Li5Sn2Ni5O12 (C2)

The starting structure is Materials Project mp-772998.

VASP relaxed the atoms and the lattice in PBE+U, with PBE PAW potentials (Li_sv, O, Ni_pv, Sn_d), a 520 eV cutoff, Gaussian smearing of 0.05 eV, U = 6.2 eV on Ni d and 5×5×2 k-points along the computed cell's own vectors. r2SCAN was run once at that geometry, with no U, from the same starting spins. The spins are collinear and spin–orbit coupling is left out, so no moment has an orbital part. An atom's moment is the part within a sphere round it, so the atoms' moments needn't add up to the cell's. In a test, such moments on V to Ni lay typically 0.2 to 0.4 μB from measured ordered moments. In a test, a search of spin orders like the one below ended with antiparallel spins for three in four known antiferromagnets, and with parallel ones for seven in eight ferromagnets.

Computing times, on virtual CPUs of a shared Intel Xeon server
Method | k-points | Work | Runs | Total CPU time
PBE+U (VASP) | 5×5×2 | 1 cell of 24 atoms, relaxed | 14 | 6.9 h
r2SCAN (VASP) | 5×5×2 | 1 cell of 24 atoms, fixed geometry | 1 | 84 min
A total includes any relaxation, mostly from another method's geometry, and further runs for band edges, spin states, other properties or references, whose cells and meshes can differ.

The PBE+U formation energy is against the pure elements, each relaxed by the same method but with no U on Ni. It includes the fitted corrections of Wang et al. (2021) that the Materials Project uses: −0.687 eV for each O and −2.541 eV for each Ni. In a test on known compounds, such values lay typically 0.05 eV per atom from measured enthalpies, and over 0.18 in one case of ten. It doesn't show whether the crystal is stable against other compounds.

The crystal is monoclinic, C2 (No. 5), with a = 5.211 Å, b = 9.053 Å, c = 9.952 Å, β = 100.6°. These and the sites are of the conventional cell, and the computed one has 24 atoms.

Element | Site | Position | Spin moment in PBE+U (μB) | Spin moment in r2SCAN (μB)
Li | 4c | 0.2520, 0.0666, 0.2506 | 0.00 | 0.00
Li | 4c | 0.2522, 0.4250, 0.2555 | 0.00 | 0.00
Li | 2b | 0, 0.0904, 1/2 | 0.00 | 0.00
O | 4c | 0.3721, 0.4091, 0.6264 | 0.06 | 0.13
O | 4c | 0.3779, 0.2465, 0.1196 | 0.08 | 0.15
O | 4c | 0.1123, 0.5870, 0.3806 | −0.05 | −0.01
O | 4c | 0.3706, 0.9094, 0.1200 | 0.08 | 0.13
O | 4c | 0.1164, 0.2666, 0.3832 | −0.06 | 0.04
O | 4c | 0.3730, 0.5866, 0.1230 | 0.07 | 0.12
Ni | 2a | 0, 0.9133, 0 | 1.76 | 1.64
Ni | 4c | 0.2487, 0.2481, 0.7466 | 1.76 | 1.62
Ni | 2a | 0, 0.5809, 0 | 1.76 | 1.64
Ni | 2b | 0, 0.4228, 1/2 | 1.51 | 1.20
Sn | 2b | 0, 0.7558, 1/2 | 0.02 | 0.01
Sn | 2a | 0, 0.2474, 0 | 0.01 | 0.00

Net spin moment of the 24-atom cell: PBE+U gives 9.00 μB, r2SCAN gives 9.00 μB
Formation energy: PBE+U gives −1.770 eV/atom
Volume: PBE+U gives 9.62 Å³ per atom

In PBE+U the state given has parallel spins, and a gap at the computed k-points. Its spins started with sizes of 3 μB on Ni. The crystal was first relaxed from a start with parallel spins, and two other patterns of signs were then tried at that geometry. The first state is the one given. The nearest other had antiparallel spins that don't cancel, with a net moment of 1.00 μB for this cell, and lay 10 meV per atom of Ni above it. So small a difference leaves the true order open. The relaxation kept the symmetry of the atoms and their starting spins. Any distortions of under 0.02 Å were then averaged out.